Crystal record: LaNiIn4 (Cmcm)

The starting structure is Materials Project mp-20303.

Method
VASP relaxed the atoms and the lattice in PBE, with PBE PAW potentials (Ni_pv, In_d, La), a 520 eV cutoff, Gaussian smearing of 0.1 eV and 6×4×6 k-points along the computed cell's own vectors. The spins are collinear and spin–orbit coupling is left out, so no moment has an orbital part. An atom's moment is the part within a sphere round it, so the atoms' moments needn't add up to the cell's.

Computing times, on virtual CPUs of a shared Intel Xeon server
Method | k-points | Work | Runs | Total CPU time
PBE (VASP) | 6×4×6 | 1 cell of 12 atoms, relaxed | 5 | 12 h
A total includes any relaxation, mostly from another method's geometry, and further runs for band edges, spin states, other properties or references, whose cells and meshes can differ.

The PBE formation energy is against the pure elements, each relaxed by the same method, and has no fitted corrections. In a test on known compounds, such values lay typically 0.05 eV per atom from measured enthalpies, and over 0.18 in one case of ten. It doesn't show whether the crystal is stable against other compounds.

Structure
The crystal is orthorhombic (Cmcm). Its 12-atom cell in JSON:
{"lattice_angstrom": [[4.5349, 0.0, 0.0], [0.0, 0.0, 7.2999], [2.2675, -8.5095, 0.0]], "species": ["Ni", "Ni", "In", "In", "In", "In", "In", "In", "In", "In", "La", "La"], "fractional": [[0.7736, 0.75, 0.4528], [0.2264, 0.25, 0.5472], [0.5, 0.0, 0.0], [0.5, 0.5, 0.0], [0.9246, 0.75, 0.1508], [0.0754, 0.25, 0.8492], [0.3111, 0.9508, 0.3777], [0.6889, 0.0492, 0.6223], [0.3111, 0.5492, 0.3777], [0.6889, 0.4508, 0.6223], [0.1183, 0.75, 0.7634], [0.8817, 0.25, 0.2366]]}

Spin moments in μB, in the same order of atoms:
PBE: 0.00 0.00 0.00 0.00 0.00 0.00 0.00 0.00 0.00 0.00 0.00 0.00

Results
Property | Method and value
Net spin moment of the 12-atom cell | PBE gives 0.00 μB
Formation energy | PBE gives −0.403 eV/atom
Volume | PBE gives 23.48 Å³ per atom

In PBE the state given has no atom with a moment of 0.1 μB or more, and no gap or one of under 0.1 eV. Its spins started with sizes of 1.5 μB on Ni. The crystal was first relaxed from a start with parallel spins, and two other patterns of signs were then tried at that geometry. Both ended with much the same moments as the first. An order that wasn't tried may lie lower. The relaxation kept the symmetry of the atoms and their starting spins. Any distortions of under 0.02 Å were then averaged out.

Experiment
The measured lattice constant a is 4.482 Å (Kalychak et al., 2001; one of 2 reports), while PBE gives 4.535 Å. The measured lattice constant c is 7.221 Å (Kalychak et al., 2001; one of 2 reports), while PBE gives 7.300 Å. The measured lattice constant b is 16.895 Å (Kalychak et al., 2001; one of 2 reports), while PBE gives 17.019 Å.